H2HfWO6 (R-3)

This crystal was modelled from H2TiWO6 (R3; itself made from LiNbO3 by substitution) by replacing Ti by Hf.

How was it computed?
PBEsol: plane-wave DFT (VASP), gave the structure
PET-OMAD-S: machine-learned potential, relaxed for itself
r2SCAN: meta-GGA DFT (VASP), at the PBEsol geometry

Computing times, on virtual CPUs of a shared server
Method | k-points | One run
PBEsol (VASP) | 6×6×6 | 2.1 min on 1 CPU
r2SCAN (VASP) | 6×6×6 | 3.6 min on 2 CPUs
PET-OMAD-S | n/a | under 1 s on 1 CPU
One run is the wall time to compute the 10-atom cell from scratch, at fixed geometry with those k-points, plus any analysis of its bands, orbitals and charges, which differs between methods.

A machine-learned potential finds that this structure, once disturbed, distorts and gains at least 248 meV per atom. Spin-orbit coupling is left out of the properties listed below, though the crystal holds W.

Where are the atoms?
The crystal is trigonal, R-3 (No. 148, hexagonal axes), with a = 4.654 Å, c = 14.356 Å. Its sites are H 6c (0, 0, 0.2554); O 18f (0.3184, 0.0157, 0.2542); Hf 3b (0, 0, 1/2); W 3a (0, 0, 0). Hf has 6 O at 2.08 Å; H has 3 O at 1.45 Å; W has 6 O at 1.93 Å.

What does the calculation predict?
Property | Method and value
Band gap (eV) | PBEsol gives 2.11, r2SCAN gives 2.50
Formation energy (eV/atom) | PBEsol gives −2.051
Volume per atom (Å³) | PBEsol gives 8.98, PET-OMAD-S gives 8.95
Harmonic-mean electron mass (m_e) | PBEsol gives 0.624
Harmonic-mean hole mass (m_e) | PBEsol gives 0.74

In PBEsol the gap is indirect; the valence edge is mainly O p; the conduction edge is mainly W d.

What is known of its stability?
At 0 K, PET-OMAD-S finds it unstable, with imaginary vibration at the zone centre (down to 1401i cm⁻¹).